Monoclinic Si3Ge7C2 from first principles

This crystal was derived from Sn3Ge7C2 (Cm; itself made from Ge by substitution) by replacing Sn by Si.

How was it computed?
The geometry is from r2SCAN (VASP, 520 eV cutoff) under symmetry constraints. Values from PBE (GPAW) and the machine-learned potential PET-OMAD-S follow a separate relaxation.

Computing times, on virtual CPUs of a shared server
Method | k-points | One run
r2SCAN (VASP) | 8×8×3 | not given
r2SCAN (GPAW) | 8×8×3 | 5.6 min on 8 CPUs
PBE (GPAW) | 8×8×3 | 3.1 min on 4 CPUs
PET-OMAD-S | n/a | under 1 s on 1 CPU
One run is the wall time to compute the 12-atom cell from scratch, at fixed geometry with those k-points, plus any analysis of its bands, orbitals and charges, which differs between methods.

The density of states is a broadened average over interpolated bands, and can be 20% or more from the value at the Fermi level itself. The formation energy's elemental references include diamond-cubic C.

Where are the atoms?
The crystal is monoclinic (Cm). Its primitive cell in extended XYZ format, in Å:
12
Lattice="0 -3.6783 0 -6.8145 1.8392 0.0314 2.4424 0 -8.6644" pbc="T T T"
C -4.426 0 -2.504
C -0.495 0 -2.16
Ge -0.706 -1.839 -1.089
Ge -3.984 0 -0.551
Ge -3.519 0 -7.895
Ge -2.344 0 -3.336
Ge -0.144 -1.839 -6.132
Ge 1.084 0 -5.314
Ge -2.161 -1.839 -4.846
Si -0.303 -1.839 -8.541
Si -5.46 -1.839 -2.919
Si -3.775 -1.839 -6.511

What does the calculation predict?
Property | Method and value
Formation energy (eV/atom) | r2SCAN gives 0.382, PBE gives 0.395, PET-OMAD-S gives 0.346
Volume per atom (Å³) | r2SCAN gives 18.07, PBE gives 18.69, PET-OMAD-S gives 17.92
Bulk modulus (GPa) | PET-OMAD-S gives 92
Density of states within 0.4 eV of E_F (states/eV per atom) | r2SCAN gives 0.09, PBE gives 0.13

It has no band gap in r2SCAN.

What is known of its stability?
At 0 K, PET-OMAD-S finds no imaginary vibration in a supercell of 24 atoms. In r2SCAN it is unstable against its elements.